Crystal record: Rb2Cu3S4 (Fmmm)

Rb2Cu3S4 was derived from Rb2Ni3S4 (Fmmm) by replacing Ni by Cu.

How was it computed?
The geometry is from r2SCAN (VASP, 500 eV cutoff) under symmetry constraints. Values from PBEsol (VASP) and the machine-learned potential SevenNet-0 follow a separate relaxation.

Computing times, on virtual CPUs of a shared AMD EPYC server
Method | k-points | One run
r2SCAN (VASP) | 7×7×7 | not given
r2SCAN (GPAW) | 7×7×7 | 19 min on 8 CPUs
PBEsol (VASP) | 7×7×7 | not given
rSCAN (GPAW) | 7×7×7 | 18 min on 8 CPUs
SevenNet-0 | n/a | under 1 s on 1 CPU
One run is the wall time to compute the 9-atom cell from scratch, at fixed geometry with those k-points, plus any analysis of its bands, orbitals and charges, which differs between methods.

The formation energy's elemental references include the S8 molecule. The density of states is a broadened average over interpolated bands, and can be 20% or more from the value at the Fermi level itself.

Where are the atoms?
The crystal is orthorhombic (Fmmm). Its primitive cell in extended XYZ format, in Å:
9
Lattice="4.9009 0 -7.102 0 3.1027 -7.102 4.9009 3.1027 0" pbc="T T T"
S 1.732 3.103 -5.56
S 1.732 3.103 -8.644
S 8.07 3.103 -5.56
S 8.07 3.103 -8.644
Cu 0 0 0
Cu 2.45 1.551 0
Cu 2.45 1.551 -7.102
Rb 4.901 3.103 -9.549
Rb 4.901 3.103 -4.655

What is known of its stability?
At 0 K, SevenNet-0 finds no imaginary vibration in a supercell of 72 atoms.

What does the calculation predict?
Property | Method and value
Formation energy (eV/atom) | r2SCAN gives −0.597, PBEsol gives −0.493, SevenNet-0 gives −0.487
Volume per atom (Å³) | r2SCAN gives 24.00, PBEsol gives 23.20, SevenNet-0 gives 24.04
Bulk modulus (GPa) | SevenNet-0 gives 23
Density of states at E_F (states/eV per atom) | r2SCAN gives 0.86, PBEsol gives 0.87

It has no band gap in r2SCAN, and the states at the Fermi level are mainly S p and Cu d.